Relaxed structures: LaLuO3

In LaLuO3, every La atom was replaced by Al, Sc or Y. Each began in the structure of LaLuO3, and the atoms and the lattice relaxed within its symmetry.

AlLuO3 (P21/m), relaxed in PBEsol (VASP):
{"group": "P2_1/m", "cell": {"a": 5.781, "b": 3.09, "c": 6.172, "beta": 91.95}, "sites": [["Al", "2e", 0.1398, 0.75, 0.1408], ["Lu", "2e", 0.2594, 0.25, 0.5933], ["O", "2e", 0.0083, 0.75, 0.6746], ["O", "2e", 0.1888, 0.25, 0.9692], ["O", "2e", 0.3683, 0.75, 0.3544]]}

YLuO3 (P21/m), held on the lattice of LaLuO3, relaxed in PBEsol (VASP):
{"group": "P2_1/m", "cell": {"a": 5.749, "b": 3.709, "c": 6.56, "beta": 90.85}, "sites": [["Lu", "2e", 0.2508, 0.75, 0.4239], ["O", "2e", 0.0242, 0.75, 0.7203], ["O", "2e", 0.3397, 0.75, 0.0881], ["O", "2e", 0.3624, 0.25, 0.5753], ["Y", "2e", 0.2588, 0.25, 0.8968]]}
